Relaxed structures: MgH2SO5

In MgH2SO5, every S atom was replaced by Se or Te. Each began in the structure of MgH2SO5, and the atoms and the lattice relaxed within its symmetry.

MgH2SO5 (C2/c), relaxed in PBEsol:
{"group": "C2/c", "cell": {"a": 6.68, "b": 7.898, "c": 7.532, "beta": 115.84}, "sites": [["H", "8f", 0.0938, 0.0464, 0.2076], ["Mg", "4d", 0.25, 0.25, 0.5], ["O", "4e", 0, 0.1212, 0.25], ["O", "8f", 0.0217, 0.3098, 0.5986], ["O", "8f", 0.2018, 0.4733, 0.3423], ["S", "4e", 0, 0.4158, 0.75]]}

MgH2SO5 (C2/c), relaxed in r2SCAN:
{"group": "C2/c", "cell": {"a": 6.785, "b": 7.774, "c": 7.51, "beta": 116.09}, "sites": [["H", "8f", 0.0876, 0.0437, 0.2059], ["Mg", "4d", 0.25, 0.25, 0.5], ["O", "4e", 0, 0.1186, 0.25], ["O", "8f", 0.0261, 0.3036, 0.6015], ["O", "8f", 0.1972, 0.477, 0.3466], ["S", "4e", 0, 0.4113, 0.75]]}

MgH2SeO5 (C2/c), relaxed in PBEsol:
{"group": "C2/c", "cell": {"a": 6.868, "b": 8.222, "c": 7.643, "beta": 116.29}, "sites": [["H", "8f", 0.0864, 0.0517, 0.2044], ["Mg", "4d", 0.25, 0.25, 0.5], ["O", "4e", 0, 0.1251, 0.25], ["O", "8f", 0.0132, 0.3066, 0.5784], ["O", "8f", 0.2211, 0.4644, 0.3459], ["Se", "4e", 0, 0.419, 0.75]]}

MgH2SeO5 (C2/c), relaxed in r2SCAN:
{"group": "C2/c", "cell": {"a": 6.954, "b": 8.145, "c": 7.629, "beta": 116.56}, "sites": [["H", "8f", 0.0808, 0.0514, 0.2026], ["Mg", "4d", 0.25, 0.25, 0.5], ["O", "4e", 0, 0.1241, 0.25], ["O", "8f", 0.0176, 0.3028, 0.5816], ["O", "8f", 0.2165, 0.4669, 0.3496], ["Se", "4e", 0, 0.4161, 0.75]]}

MgH2TeO5 (C2/c), relaxed in r2SCAN:
{"group": "C2/c", "cell": {"a": 7.141, "b": 8.566, "c": 7.766, "beta": 115.99}, "sites": [["H", "8f", 0.0706, 0.058, 0.1965], ["Mg", "4d", 0.25, 0.25, 0.5], ["O", "4e", 0, 0.1285, 0.25], ["O", "8f", 0.0155, 0.3131, 0.5621], ["O", "8f", 0.2367, 0.4537, 0.3553], ["Te", "4e", 0, 0.4292, 0.75]]}

MgH2SeO5 (C2/c), held on the lattice of MgH2SO5, relaxed in PBEsol:
{"group": "C2/c", "cell": {"a": 6.68, "b": 7.898, "c": 7.532, "beta": 115.84}, "sites": [["H", "8f", 0.0887, 0.0492, 0.2027], ["Mg", "4d", 0.25, 0.25, 0.5], ["O", "4e", 0, 0.126, 0.25], ["O", "8f", 0.0008, 0.3001, 0.5698], ["O", "8f", 0.2245, 0.4635, 0.3406], ["Se", "4e", 0, 0.4145, 0.75]]}

MgH2SeO5 (C2/c), held on the lattice of MgH2SO5, relaxed in r2SCAN:
{"group": "C2/c", "cell": {"a": 6.785, "b": 7.773, "c": 7.51, "beta": 116.09}, "sites": [["H", "8f", 0.0831, 0.047, 0.201], ["Mg", "4d", 0.25, 0.25, 0.5], ["O", "4e", 0, 0.123, 0.25], ["O", "8f", 0.0048, 0.2944, 0.5721], ["O", "8f", 0.2194, 0.4669, 0.3434], ["Se", "4e", 0, 0.4102, 0.75]]}
